Relaxed structures: CaScCu2Ge2

One point defect at a time was put into CaScCu2Ge2: Sc vacancy; Cu-on-Sc antisite. The perfect cell has 24 atoms. Its lattice was held, and the atoms relaxed.

CaScCu2Ge2 (P-3m1), relaxed in PBEsol:
{"group": "P-3m1", "cell": {"a": 4.197, "c": 6.966}, "sites": [["Ca", "1a", 0, 0, 0], ["Cu", "2d", "1/3", "2/3", 0.306], ["Ge", "2d", "1/3", "2/3", 0.7129], ["Sc", "1b", 0, 0, 0.5]]}

A neutral Sc vacancy in CaScCu2Ge2 (P-3m1), 24-atom cell, relaxed in r2SCAN:
{"group": "C2/m", "cell": {"a": 14.193, "b": 8.427, "c": 10.179, "beta": 134.2}, "sites": [["Ca", "4h", 0, 0.2516, 0.5], ["Ca", "4i", 0.2474, 0, 0.0011], ["Cu", "4i", 0.2382, 0, 0.6658], ["Cu", "4i", 0.2474, 0.5, 0.6729], ["Cu", "8j", 0.0069, 0.2454, 0.8363], ["Ge", "4i", 0.0608, 0.5, 0.3333], ["Ge", "4i", 0.0621, 0, 0.3288], ["Ge", "8j", 0.1841, 0.2474, 0.1648], ["Sc", "2b", 0, 0.5, 0], ["Sc", "4f", 0.25, 0.25, 0.5]]}

A neutral Sc vacancy in CaScCu2Ge2 (P-3m1), 24-atom cell, relaxed in PBEsol:
{"group": "C2/m", "cell": {"a": 13.932, "b": 8.394, "c": 10.068, "beta": 133.78}, "sites": [["Ca", "4h", 0, 0.2502, 0.5], ["Ca", "4i", 0.2472, 0, 0.0004], ["Cu", "4i", 0.2376, 0, 0.6658], ["Cu", "4i", 0.2439, 0.5, 0.6711], ["Cu", "8j", 0.0088, 0.2466, 0.8356], ["Ge", "4i", 0.0607, 0.5, 0.3332], ["Ge", "4i", 0.0625, 0, 0.3278], ["Ge", "8j", 0.1834, 0.2467, 0.1644], ["Sc", "2b", 0, 0.5, 0], ["Sc", "4f", 0.25, 0.25, 0.5]]}

A neutral Cu-on-Sc antisite in CaScCu2Ge2 (P-3m1), 24-atom cell, relaxed in r2SCAN:
{"group": "C2/m", "cell": {"a": 14.193, "b": 8.427, "c": 10.179, "beta": 134.2}, "sites": [["Ca", "4h", 0, 0.2537, 0.5], ["Ca", "4i", 0.2497, 0, 0.0019], ["Cu", "2a", 0, 0, 0], ["Cu", "4i", 0.2414, 0, 0.6664], ["Cu", "4i", 0.2491, 0.5, 0.6748], ["Cu", "8j", 0.0068, 0.2441, 0.8365], ["Ge", "4i", 0.0569, 0, 0.3312], ["Ge", "4i", 0.0609, 0.5, 0.3336], ["Ge", "8j", 0.1896, 0.2482, 0.1651], ["Sc", "2b", 0, 0.5, 0], ["Sc", "4f", 0.25, 0.25, 0.5]]}

A neutral Cu-on-Sc antisite in CaScCu2Ge2 (P-3m1), 24-atom cell, relaxed in PBEsol:
{"group": "C2/m", "cell": {"a": 13.932, "b": 8.394, "c": 10.068, "beta": 133.78}, "sites": [["Ca", "4h", 0, 0.2531, 0.5], ["Ca", "4i", 0.2495, 0, 0.0017], ["Cu", "2a", 0, 0, 0], ["Cu", "4i", 0.2404, 0, 0.6663], ["Cu", "4i", 0.2472, 0.5, 0.6742], ["Cu", "8j", 0.0081, 0.2447, 0.8363], ["Ge", "4i", 0.057, 0, 0.3305], ["Ge", "4i", 0.0615, 0.5, 0.3336], ["Ge", "8j", 0.1891, 0.248, 0.1649], ["Sc", "2b", 0, 0.5, 0], ["Sc", "4f", 0.25, 0.25, 0.5]]}
